Computed properties of K2AcBiSe4 (P2/m)

The starting structure is a calculated one from the Alexandria database (agm004825264).

The geometry is from HSE06 (VASP, 450 eV cutoff) under symmetry constraints. Single-point runs followed with r2SCAN-L (VASP). Values from r2SCAN (VASP) and the machine-learned potential PET-MAD-S 1.6 follow a separate relaxation.

Computing times, on virtual CPUs of a shared Intel Xeon server
Method | k-points | One run
HSE06 (VASP) | 2×4×2 | 7.1 min on 12 CPUs
r2SCAN (VASP) | 4×6×4 | 4 min on 2 CPUs
r2SCAN-L (VASP) | 4×6×4 | 7.3 min on 1 CPU
LAK (VASP) | 4×6×4 | 9.6 min on 1 CPU
B3LYP (VASP) | 2×3×2 | 2.3 min on 6 CPUs
PET-MAD-S 1.6 | n/a | under 1 s on 1 CPU
One run is the wall time to compute the 8-atom cell from scratch, at fixed geometry with those k-points, plus any analysis of its bands, orbitals and charges, which differs between methods. Semilocal runs correct the energies, forces and stresses of HSE06 (VASP) for a coarse k-mesh, and a single run's time leaves them out.

Spin-orbit coupling is left out of the properties listed below, though the crystal holds Ac and Bi. r2SCAN-L is an orbital-free form of r2SCAN, which takes the density's Laplacian in place of the kinetic energy density. r2SCAN-L typically makes a semiconductor's gap 0.8 eV too narrow. The HSE06 k-mesh is coarse, which can put its gap about 0.05 eV off.

The crystal is monoclinic (P2/m). Its primitive cell in extended XYZ format, in Å:
8
Lattice="7.6467 0 0.0041 0 4.429 0 -2.5622 0 7.712" pbc="T T T"
K 0 0 0
K 3.823 2.214 0.002
Se -0.092 0 5.491
Se 5.177 0 2.225
Se 1.184 2.214 2.183
Se 3.901 2.214 5.533
Bi -1.281 2.214 3.856
Ac 2.542 0 3.858

K has 6 Se at 3.32 to 3.42 Å; Ac has 6 Se at 3.09 to 3.10 Å; Bi has 6 Se at 2.98 to 3.00 Å.

At 0 K, PET-MAD-S 1.6 finds a vibration that is very soft or unstable.

Property | HSE06 | r2SCAN | PET-MAD-S 1.6 | r2SCAN-L
Band gap (eV) | 2.35 | 2.05 | n/a | 1.94
Formation energy (eV/atom) | −1.431 | −1.503 | −1.458 | n/a
Volume per atom (Å³) | 32.65 | 32.65 | 32.53 | n/a
Bulk modulus (GPa) | n/a | n/a | 32 | n/a
Harmonic-mean hole mass (m_e) | 0.91 | 1.00 | n/a | 1.03

In HSE06 the gap is indirect; the valence edge is mainly Se p; the conduction edge is mainly Bi p.